RbK2TaO8 (I-4)

This crystal was modelled from K3TaO8 (I-42m) by replacing 33.3% of the K by Rb in an ordered pattern.

The geometry is from PBEsol (VASP, 520 eV cutoff) under symmetry constraints. Single-point runs followed with G0W0@PBE (VASP) and mBJ (VASP). Values from the machine-learned potential MACE-MPA-0 follow a separate relaxation.

Computing times, on virtual CPUs of a shared Intel Xeon server
Method | k-points | One run
PBEsol (VASP) | 5×5×5 | not given
mBJ (VASP) | 5×5×5 | not given
HSE06@PBE (GPAW) | 3×3×3 | 2.7 min on 4 CPUs
G0W0@PBE (VASP) | 2×2×2 | not given
MACE-MPA-0 | n/a | under 1 s on 1 CPU
One run is the wall time to compute the 12-atom cell from scratch, at fixed geometry with those k-points, plus any analysis of its bands, orbitals and charges, which differs between methods.

The G0W0@PBE k-mesh misses a band edge, which was reached by a step of 0.16 eV along the PBEsol bands.

The crystal is tetragonal, I-4 (No. 82), with a = 6.899 Å, c = 7.804 Å. Its sites are O 8g (0.129, 0.146, 0.191), 8g (0.202, 0.219, 0.022); Rb 2d (1/2, 0, 1/4); K 2c (0, 1/2, 1/4), 2b (0, 0, 1/2); Ta 2a (0, 0, 0). Ta has 8 O at 2.01 to 2.06 Å.

Property | Method and value
Band gap (eV) | PBEsol gives 3.16, G0W0@PBE gives 6.26, mBJ gives 5.45
Formation energy (eV/atom) | PBEsol gives −1.516, MACE-MPA-0 gives −1.613
Volume per atom (Å³) | PBEsol gives 15.47, MACE-MPA-0 gives 16.97
Bulk modulus (GPa) | PBEsol gives 34, MACE-MPA-0 gives 32
Harmonic-mean electron mass (m_e) | PBEsol gives 1.471, mBJ gives 5.629
Long-wavelength refractive index | PBEsol gives 1.66
Shear modulus (GPa) | PBEsol gives 15, MACE-MPA-0 gives 12
Debye temperature from elasticity (K) | PBEsol gives 253, MACE-MPA-0 gives 232

In PBEsol the gap is indirect; the valence edge is mainly O p; the conduction edge is mainly O p.

At 0 K, PBEsol finds no imaginary vibration at the zone centre.